Relaxed structures: TiPt3SSe7

Biaxial strain was applied to TiPt3SSe7 in the (11-20) plane. Positive strain is tensile. The atoms and the rest of the lattice relaxed, so that the only stress is the imposed one.

TiPt3SSe7 (P3m1), spin-polarized, relaxed in PBE+D3(BJ):
{"group": "P3m1", "cell": {"a": 3.698, "c": 20.399}, "sites": [["Pt", "1b", "1/3", "2/3", 0.0001], ["Pt", "1b", "1/3", "2/3", 0.2434], ["Pt", "1b", "1/3", "2/3", 0.757], ["S", "1a", 0, 0, 0.4341], ["Se", "1a", 0, 0, 0.1792], ["Se", "1a", 0, 0, 0.692], ["Se", "1a", 0, 0, 0.9354], ["Se", "1c", "2/3", "1/3", 0.0648], ["Se", "1c", "2/3", "1/3", 0.3084], ["Se", "1c", "2/3", "1/3", 0.5692], ["Se", "1c", "2/3", "1/3", 0.8213], ["Ti", "1b", "1/3", "2/3", 0.4951]]}

TiPt3SSe7 (P3m1), -2.4% biaxial strain in the (11-20) plane, spin-polarized, relaxed in PBE+D3(BJ):
{"group": "Cm", "cell": {"a": 6.251, "b": 3.747, "c": 19.91, "beta": 90.0}, "sites": [["Pt", "2a", 0.328, 0, 0.7565], ["Pt", "2a", 0.3341, 0, 0.0003], ["Pt", "2a", 0.3401, 0, 0.2441], ["S", "2a", 0.4963, 0.5, 0.4321], ["Se", "2a", 0.0027, 0, 0.1783], ["Se", "2a", 0.1648, 0.5, 0.5703], ["Se", "2a", 0.1654, 0.5, 0.8225], ["Se", "2a", 0.1714, 0.5, 0.0666], ["Se", "2a", 0.1775, 0.5, 0.3107], ["Se", "2a", 0.4908, 0.5, 0.6899], ["Se", "2a", 0.4968, 0.5, 0.934], ["Ti", "2a", 0.332, 0, 0.4947]]}

TiPt3SSe7 (P3m1), -1.2% biaxial strain in the (11-20) plane, spin-polarized, relaxed in PBE+D3(BJ):
{"group": "Cm", "cell": {"a": 6.327, "b": 3.722, "c": 20.155, "beta": 90.0}, "sites": [["Pt", "2a", 0.3305, 0, 0.7567], ["Pt", "2a", 0.3338, 0, 0.0002], ["Pt", "2a", 0.337, 0, 0.2438], ["S", "2a", 0.4979, 0.5, 0.4331], ["Se", "2a", 0.0017, 0, 0.1788], ["Se", "2a", 0.1655, 0.5, 0.5698], ["Se", "2a", 0.1658, 0.5, 0.8219], ["Se", "2a", 0.1691, 0.5, 0.0657], ["Se", "2a", 0.1723, 0.5, 0.3096], ["Se", "2a", 0.4952, 0.5, 0.6909], ["Se", "2a", 0.4986, 0.5, 0.9347], ["Ti", "2a", 0.3326, 0, 0.4949]]}

TiPt3SSe7 (P3m1), +1.2% biaxial strain in the (11-20) plane, spin-polarized, relaxed in PBE+D3(BJ):
{"group": "Cm", "cell": {"a": 6.481, "b": 3.674, "c": 20.645, "beta": 90.0}, "sites": [["Pt", "2a", 0.1634, 0.5, 0.2427], ["Pt", "2a", 0.1673, 0.5, 0.0001], ["Pt", "2a", 0.1711, 0.5, 0.7571], ["S", "2a", 0.4973, 0.5, 0.5646], ["Se", "2a", 0.0026, 0, 0.8204], ["Se", "2a", 0.3315, 0, 0.4313], ["Se", "2a", 0.332, 0, 0.1793], ["Se", "2a", 0.3358, 0, 0.9363], ["Se", "2a", 0.3397, 0, 0.6929], ["Se", "2a", 0.4949, 0.5, 0.3069], ["Se", "2a", 0.4988, 0.5, 0.0639], ["Ti", "2a", 0.1658, 0.5, 0.5046]]}

TiPt3SSe7 (P3m1), +2.4% biaxial strain in the (11-20) plane, relaxed in PBE+D3(BJ):
{"group": "Cm", "cell": {"a": 6.558, "b": 3.653, "c": 20.89, "beta": 90.0}, "sites": [["Pt", "2a", 0.1598, 0.5, 0.2423], ["Pt", "2a", 0.1681, 0.5, 0.0003], ["Pt", "2a", 0.1764, 0.5, 0.7578], ["S", "2a", 0.4936, 0.5, 0.5631], ["Se", "2a", 0.0061, 0, 0.8203], ["Se", "2a", 0.3283, 0, 0.4316], ["Se", "2a", 0.3301, 0, 0.1797], ["Se", "2a", 0.3384, 0, 0.9374], ["Se", "2a", 0.3467, 0, 0.6945], ["Se", "2a", 0.4896, 0.5, 0.3055], ["Se", "2a", 0.4979, 0.5, 0.0632], ["Ti", "2a", 0.1648, 0.5, 0.5042]]}

TiPt3SSe7 (P3m1), +2.4% biaxial strain in the (11-20) plane, other dimensions held, spin-polarized, relaxed in PBE+D3(BJ):
{"group": "Cm", "cell": {"a": 6.558, "b": 3.698, "c": 20.89, "beta": 90.0}, "sites": [["Pt", "2a", 0.1621, 0.5, 0.2417], ["Pt", "2a", 0.1677, 0.5, 0.0005], ["Pt", "2a", 0.1733, 0.5, 0.7585], ["S", "2a", 0.4954, 0.5, 0.5623], ["Se", "2a", 0.0043, 0, 0.8205], ["Se", "2a", 0.3294, 0, 0.4317], ["Se", "2a", 0.331, 0, 0.1797], ["Se", "2a", 0.3366, 0, 0.9381], ["Se", "2a", 0.3423, 0, 0.6957], ["Se", "2a", 0.4931, 0.5, 0.3045], ["Se", "2a", 0.4987, 0.5, 0.0628], ["Ti", "2a", 0.1661, 0.5, 0.504]]}
